MgLi2SiS4 (Aem2)

MgLi2SiS4 was built from MgCu2SiS4 (I-42m) by replacing Cu by Li, then rearranging the Si and Li atoms into a pattern of space group Aem2.

How was it computed?
We optimised the atoms and lattice with plane-wave PBEsol in VASP, keeping the symmetry. For comparison we relaxed it with r2SCAN (VASP).

Computing times, on virtual CPUs of a shared Intel Xeon server
Method | k-points | One run
PBEsol (VASP) | 4×4×3 | not given
r2SCAN (VASP) | 4×4×3 | not given
B3LYP (VASP) | 2×2×2 | not given
HSE06 (Quantum ESPRESSO) | 2×2×2 | 3 min on 16 CPUs
One run is the wall time to compute the 16-atom cell from scratch, at fixed geometry with those k-points, plus any analysis of its bands, orbitals and charges, which differs between methods.

The formation energy's elemental references include the S8 molecule. Optical values are for the mean permittivity over polarisations, from direct transitions, broadened by 0.1 eV or more, and lack excitons, local fields and phonons. They have a k-mesh of their own, which can leave them a few per cent off. The onset of absorption is not the band gap. In tests on known crystals, it was typically 23% too low in PBEsol and 8% too low in r2SCAN.

Where are the atoms?
The crystal is orthorhombic (Aem2). Its primitive cell in extended XYZ format, in Å:
16
Lattice="-2.6179 2.6179 -5.4511 2.6179 -2.6179 -5.4511 -5.6507 -5.6507 0" pbc="T T T"
Mg -0.077 -0.077 -10.83
Mg -2.748 -2.748 -5.379
Li -5.626 -5.626 -5.398
Li -2.85 -2.85 -10.849
Li -0.104 -2.722 -2.908
Li -2.722 -0.104 -2.908
S -4.226 -6.796 -6.931
S -4.298 -1.632 -6.931
S -4.246 -4.246 -9.31
S -1.338 -1.338 -4.242
S -6.796 -4.226 -6.931
S -1.632 -4.298 -6.931
S -4.23 -4.23 -3.859
S -1.488 -1.488 -9.693
Si -2.929 -5.547 -7.961
Si -5.547 -2.929 -7.961

What is known of its stability?
At 0 K, PBEsol finds almost no stiffness against one strain. In PBEsol another ordering, of space group C2, lies 158 meV/atom lower.

What does the calculation predict?
Property | Method and value
Band gap (eV) | PBEsol gives 0.00, r2SCAN gives 0.26
Formation energy (eV/atom) | PBEsol gives −1.022, r2SCAN gives −1.186
Volume per atom (Å³) | PBEsol gives 20.16, r2SCAN gives 20.39
Onset of strong absorption (10 per μm), in eV | r2SCAN gives 3.75

It has no band gap in PBEsol. The hybrid B3LYP in the program VASP disagrees on the band gap, giving 1.27 eV. The hybrid HSE06 in the program Quantum ESPRESSO disagrees on the band gap, giving 0.83 eV.